Relaxed structures: AgAu2In

In AgAu2In, every In atom was replaced by Ga, Sn or Pt. Each began in the structure of AgAu2In, and the atoms and the lattice relaxed within its symmetry.

AgAu2In (F-43m), unstable to distortion according to a learned potential, relaxed in r2SCAN (VASP):
{"group": "F-43m", "cell": {"a": 6.656}, "sites": [["Ag", "4c", 0.25, 0.25, 0.25], ["Au", "4b", 0, 0, 0.5], ["Au", "4d", 0.25, 0.25, 0.75], ["In", "4a", 0, 0, 0]]}

AgAu2In (F-43m), unstable to distortion according to a learned potential, relaxed in RPBE (SIESTA):
{"group": "F-43m", "cell": {"a": 6.813}, "sites": [["Ag", "4c", 0.25, 0.25, 0.25], ["Au", "4b", 0, 0, 0.5], ["Au", "4d", 0.25, 0.25, 0.75], ["In", "4a", 0, 0, 0]]}

AgAu2Ga (F-43m), unstable to distortion according to a learned potential, relaxed in RPBE (SIESTA):
{"group": "F-43m", "cell": {"a": 6.682}, "sites": [["Ag", "4c", 0.25, 0.25, 0.25], ["Au", "4b", 0, 0, 0.5], ["Au", "4d", 0.25, 0.25, 0.75], ["Ga", "4a", 0, 0, 0]]}

AgAu2Pt (F-43m), unstable to distortion according to a learned potential, relaxed in r2SCAN (VASP):
{"group": "F-43m", "cell": {"a": 6.473}, "sites": [["Ag", "4c", 0.25, 0.25, 0.25], ["Au", "4b", 0, 0, 0.5], ["Au", "4d", 0.25, 0.25, 0.75], ["Pt", "4a", 0, 0, 0]]}

AgAu2Pt (F-43m), unstable to distortion according to a learned potential, relaxed in RPBE (SIESTA):
{"group": "F-43m", "cell": {"a": 6.607}, "sites": [["Ag", "4c", 0.25, 0.25, 0.25], ["Au", "4b", 0, 0, 0.5], ["Au", "4d", 0.25, 0.25, 0.75], ["Pt", "4a", 0, 0, 0]]}

AgAu2Pt (F-43m), held on the lattice of AgAu2In, relaxed in PBEsol (VASP):
{"group": "F-43m", "cell": {"a": 6.589}, "sites": [["Ag", "4c", 0.25, 0.25, 0.25], ["Au", "4b", 0, 0, 0.5], ["Au", "4d", 0.25, 0.25, 0.75], ["Pt", "4a", 0, 0, 0]]}

AgAu2Pt (F-43m), held on the lattice of AgAu2In, relaxed in RPBE (SIESTA):
{"group": "F-43m", "cell": {"a": 6.813}, "sites": [["Ag", "4c", 0.25, 0.25, 0.25], ["Au", "4b", 0, 0, 0.5], ["Au", "4d", 0.25, 0.25, 0.75], ["Pt", "4a", 0, 0, 0]]}
